Relaxed structures: HfCoNiSi2

In HfCoNiSi2, every Co atom was replaced by Fe, Ru or Ir. Each began in the structure of HfCoNiSi2, and the atoms and the lattice relaxed within its symmetry.

HfCoNiSi2 (Cccm), relaxed in LDA (SIESTA):
{"group": "Cccm", "cell": {"a": 5.169, "b": 9.545, "c": 5.181}, "sites": [["Co", "4a", 0, 0, 0.25], ["Hf", "4f", 0.25, 0.25, 0.5], ["Ni", "4b", 0, 0.5, 0.25], ["Si", "8l", 0.2465, 0.1309, 0]]}

HfFeNiSi2 (Cccm), relaxed in PBEsol (VASP):
{"group": "Cccm", "cell": {"a": 5.242, "b": 9.421, "c": 5.347}, "sites": [["Fe", "4a", 0, 0, 0.25], ["Hf", "4e", 0.25, 0.25, 0], ["Ni", "4b", 0, 0.5, 0.25], ["Si", "8l", 0.2452, 0.1274, 0.5]]}

HfFeNiSi2 (Cccm), relaxed in LDA (SIESTA):
{"group": "Cccm", "cell": {"a": 5.2, "b": 9.369, "c": 5.291}, "sites": [["Fe", "4a", 0, 0, 0.25], ["Hf", "4f", 0.25, 0.25, 0.5], ["Ni", "4b", 0, 0.5, 0.25], ["Si", "8l", 0.2453, 0.128, 0]]}

HfRuNiSi2 (Cccm), relaxed in PBEsol (VASP):
{"group": "Cccm", "cell": {"a": 5.352, "b": 9.505, "c": 5.58}, "sites": [["Hf", "4e", 0.25, 0.25, 0], ["Ni", "4b", 0, 0.5, 0.25], ["Ru", "4a", 0, 0, 0.25], ["Si", "8l", 0.2402, 0.3709, 0.5]]}

HfRuNiSi2 (Cccm), relaxed in LDA (SIESTA):
{"group": "Cccm", "cell": {"a": 5.318, "b": 9.442, "c": 5.54}, "sites": [["Hf", "4e", 0.25, 0.25, 0], ["Ni", "4b", 0, 0.5, 0.25], ["Ru", "4a", 0, 0, 0.25], ["Si", "8l", 0.2391, 0.3704, 0.5]]}

HfIrNiSi2 (Cccm), relaxed in PBEsol (VASP):
{"group": "Cccm", "cell": {"a": 5.322, "b": 9.754, "c": 5.486}, "sites": [["Hf", "4e", 0.25, 0.25, 0], ["Ir", "4a", 0, 0, 0.25], ["Ni", "4b", 0, 0.5, 0.25], ["Si", "8l", 0.234, 0.3666, 0.5]]}

HfIrNiSi2 (Cccm), relaxed in LDA (SIESTA):
{"group": "Cccm", "cell": {"a": 5.291, "b": 9.681, "c": 5.446}, "sites": [["Hf", "4e", 0.25, 0.25, 0], ["Ir", "4a", 0, 0, 0.25], ["Ni", "4b", 0, 0.5, 0.25], ["Si", "8l", 0.2328, 0.3664, 0.5]]}

HfIrNiSi2 (Cccm), held on the lattice of HfCoNiSi2, relaxed in r2SCAN (VASP):
{"group": "Cccm", "cell": {"a": 5.209, "b": 9.646, "c": 5.236}, "sites": [["Hf", "4f", 0.25, 0.25, 0.5], ["Ir", "4a", 0, 0, 0.25], ["Ni", "4b", 0, 0.5, 0.25], ["Si", "8l", 0.2326, 0.3643, 0]]}

HfIrNiSi2 (Cccm), held on the lattice of HfCoNiSi2, relaxed in PBEsol (VASP):
{"group": "Cccm", "cell": {"a": 5.204, "b": 9.627, "c": 5.22}, "sites": [["Hf", "4e", 0.25, 0.25, 0], ["Ir", "4a", 0, 0, 0.25], ["Ni", "4b", 0, 0.5, 0.25], ["Si", "8l", 0.2321, 0.3643, 0.5]]}

HfIrNiSi2 (Cccm), held on the lattice of HfCoNiSi2, relaxed in LDA (SIESTA):
{"group": "Cccm", "cell": {"a": 5.169, "b": 9.545, "c": 5.181}, "sites": [["Hf", "4e", 0.25, 0.25, 0], ["Ir", "4a", 0, 0, 0.25], ["Ni", "4b", 0, 0.5, 0.25], ["Si", "8l", 0.231, 0.364, 0.5]]}
